Computed properties of Cd3SbAs (Cmme)

This crystal was derived from Cd3PAs (Cmme; itself made from Cd3As2 by substitution) by replacing P by Sb.

VASP relaxed the cell in PBEsol, with PBE PAW potentials (As, Cd, Sb), a 450 eV cutoff, Gaussian smearing of 0.1 eV. A copy was also relaxed with the machine-learned potential PET-MAD-S 1.6.

Computing times, on virtual CPUs of a shared server
Method | k-points | One run
PBEsol (VASP) | 5×5×5 | 2.7 min on 2 CPUs
PET-MAD-S 1.6 | n/a | under 1 s on 1 CPU
One run is the wall time to compute the 10-atom cell from scratch, at fixed geometry with those k-points, plus any analysis of its bands, orbitals and charges, which differs between methods.

A machine-learned potential finds that this structure, once disturbed, distorts and gains at least 77 meV per atom. The density of states is a broadened average over interpolated bands, and can be 20% or more from the value at the Fermi level itself.

Method | Formation energy (eV/atom) | Volume per atom (Å³) | Bulk modulus (GPa) | Density of states at E_F (states/eV per atom)
PBEsol | 0.130 | 27.43 | n/a | 0.27
PET-MAD-S 1.6 | 0.020 | 27.93 | 45 | n/a

It has no band gap in PBEsol, and the states at the Fermi level are mainly Cd s and Sb p. Local-orbital LDA in the program SIESTA has no result, as it relaxes the crystal to another structure.

At 0 K, PET-MAD-S 1.6 finds it unstable, with imaginary vibration at the zone centre (down to 47i cm⁻¹). In PBEsol it is unstable against its elements.

The crystal is orthorhombic (Cmme). Its primitive cell in JSON:
{"lattice_angstrom": [[4.8304, -4.2409, 0.0], [4.8304, 4.2409, 0.0], [0.0, 0.0, 6.6946]], "species": ["Sb", "Sb", "As", "As", "Cd", "Cd", "Cd", "Cd", "Cd", "Cd"], "fractional": [[0.0, 0.0, 0.0], [0.5, 0.5, 0.0], [0.5, 0.0, 0.5], [0.0, 0.5, 0.5], [0.25, 0.75, 0.685], [0.25, 0.25, 0.2429], [0.75, 0.25, 0.315], [0.75, 0.75, 0.7571], [0.25, 0.25, 0.7571], [0.75, 0.75, 0.2429]]}